Relaxed structures: MgCu2Ga

In MgCu2Ga, a fraction x of the Ga atoms was replaced by Al. Every composition used one cell of 12 atoms with 3 of these sites, and the atoms and the lattice relaxed.

MgCu2Ga (C2/m), relaxed in PBEsol (our DFT code):
{"group": "C2/m", "cell": {"a": 5.718, "b": 5.747, "c": 3.363, "beta": 90.32}, "sites": [["Cu", "4f", 0.25, 0.25, 0.5], ["Ga", "2b", 0, 0.5, 0], ["Mg", "2a", 0, 0, 0]]}

MgCu2Ga (C2/m), relaxed in optPBE-vdW (VASP):
{"group": "C2/m", "cell": {"a": 5.812, "b": 5.851, "c": 3.458, "beta": 90.23}, "sites": [["Cu", "4f", 0.25, 0.25, 0.5], ["Ga", "2b", 0, 0.5, 0], ["Mg", "2a", 0, 0, 0]]}

MgCu2Ga (C2/m), relaxed in LDA (VASP):
{"group": "C2/m", "cell": {"a": 5.642, "b": 5.667, "c": 3.332, "beta": 90.35}, "sites": [["Cu", "4f", 0.25, 0.25, 0.5], ["Ga", "2b", 0, 0.5, 0], ["Mg", "2a", 0, 0, 0]]}

MgCu2Ga (C2/m), relaxed in r2SCAN (our DFT code):
{"group": "C2/m", "cell": {"a": 5.739, "b": 5.768, "c": 3.367, "beta": 90.33}, "sites": [["Cu", "4f", 0.25, 0.25, 0.5], ["Ga", "2b", 0, 0.5, 0], ["Mg", "2a", 0, 0, 0]]}

MgCu2Ga (C2/m), relaxed in HSE06 (our DFT code):
{"group": "C2/m", "cell": {"a": 5.885, "b": 5.931, "c": 3.306, "beta": 90.25}, "sites": [["Cu", "4f", 0.25, 0.25, 0.5], ["Ga", "2b", 0, 0.5, 0], ["Mg", "2a", 0, 0, 0]]}

Mg3Cu6AlGa2 (C2/m), relaxed in optPBE-vdW (VASP):
{"group": "C2/m", "cell": {"a": 8.862, "b": 5.986, "c": 6.783, "beta": 102.28}, "sites": [["Al", "2c", 0, 0, 0.5], ["Cu", "4f", 0.25, 0.25, 0.5], ["Cu", "8j", 0.0747, 0.2422, 0.8299], ["Ga", "4i", 0.1693, 0.5, 0.1668], ["Mg", "2d", 0, 0.5, 0.5], ["Mg", "4i", 0.176, 0, 0.166]]}

Mg3Cu6AlGa2 (C2/m), relaxed in LDA (VASP):
{"group": "C2/m", "cell": {"a": 8.534, "b": 5.83, "c": 6.615, "beta": 103.74}, "sites": [["Al", "2c", 0, 0, 0.5], ["Cu", "4f", 0.25, 0.25, 0.5], ["Cu", "8j", 0.0729, 0.251, 0.8339], ["Ga", "4i", 0.176, 0.5, 0.1712], ["Mg", "2d", 0, 0.5, 0.5], ["Mg", "4i", 0.1745, 0, 0.1649]]}

Mg3Cu6AlGa2 (C2/m), relaxed in r2SCAN (our DFT code):
{"group": "C2/m", "cell": {"a": 8.65, "b": 5.913, "c": 6.72, "beta": 104.22}, "sites": [["Al", "2c", 0, 0, 0.5], ["Cu", "4f", 0.25, 0.25, 0.5], ["Cu", "8j", 0.0728, 0.2509, 0.8331], ["Ga", "4i", 0.1764, 0.5, 0.1713], ["Mg", "2d", 0, 0.5, 0.5], ["Mg", "4i", 0.1741, 0, 0.1649]]}

Mg3Cu6AlGa2 (C2/m), relaxed in HSE06 (our DFT code):
{"group": "C2/m", "cell": {"a": 8.741, "b": 5.983, "c": 6.803, "beta": 104.55}, "sites": [["Al", "2c", 0, 0, 0.5], ["Cu", "4f", 0.25, 0.25, 0.5], ["Cu", "8j", 0.0752, 0.2497, 0.8323], ["Ga", "4i", 0.1737, 0.5, 0.17], ["Mg", "2d", 0, 0.5, 0.5], ["Mg", "4i", 0.1726, 0, 0.1652]]}

Mg3Cu6Al2Ga (C2/m), relaxed in optPBE-vdW (VASP):
{"group": "C2/m", "cell": {"a": 8.762, "b": 6.023, "c": 6.82, "beta": 104.16}, "sites": [["Al", "4i", 0.1617, 0, 0.665], ["Cu", "4e", 0.25, 0.25, 0], ["Cu", "8j", 0.0917, 0.2464, 0.3364], ["Ga", "2b", 0, 0.5, 0], ["Mg", "2a", 0, 0, 0], ["Mg", "4i", 0.1595, 0.5, 0.668]]}

Mg3Cu6Al2Ga (C2/m), relaxed in r2SCAN (our DFT code):
{"group": "C2/m", "cell": {"a": 8.622, "b": 5.949, "c": 6.727, "beta": 105.74}, "sites": [["Al", "4i", 0.1584, 0, 0.6623], ["Cu", "4e", 0.25, 0.25, 0], ["Cu", "8j", 0.0922, 0.2512, 0.333], ["Ga", "2b", 0, 0.5, 0], ["Mg", "2a", 0, 0, 0], ["Mg", "4i", 0.1607, 0.5, 0.6679]]}

MgCu2Al (C2/m), relaxed in PBEsol (our DFT code):
{"group": "C2/m", "cell": {"a": 6.028, "b": 6.004, "c": 3.033, "beta": 90.05}, "sites": [["Al", "2b", 0, 0.5, 0], ["Cu", "4f", 0.25, 0.25, 0.5], ["Mg", "2a", 0, 0, 0]]}

MgCu2Al (C2/m), relaxed in optPBE-vdW (VASP):
{"group": "C2/m", "cell": {"a": 6.129, "b": 6.078, "c": 3.092, "beta": 90.18}, "sites": [["Al", "2b", 0, 0.5, 0], ["Cu", "4f", 0.25, 0.25, 0.5], ["Mg", "2a", 0, 0, 0]]}

MgCu2Al (C2/m), relaxed in LDA (VASP):
{"group": "C2/m", "cell": {"a": 5.96, "b": 5.945, "c": 3.001, "beta": 90.04}, "sites": [["Al", "2b", 0, 0.5, 0], ["Cu", "4f", 0.25, 0.25, 0.5], ["Mg", "2a", 0, 0, 0]]}

MgCu2Al (C2/m), relaxed in r2SCAN (our DFT code):
{"group": "C2/m", "cell": {"a": 6.033, "b": 6.021, "c": 3.037, "beta": 90.06}, "sites": [["Al", "2b", 0, 0.5, 0], ["Cu", "4f", 0.25, 0.25, 0.5], ["Mg", "2a", 0, 0, 0]]}
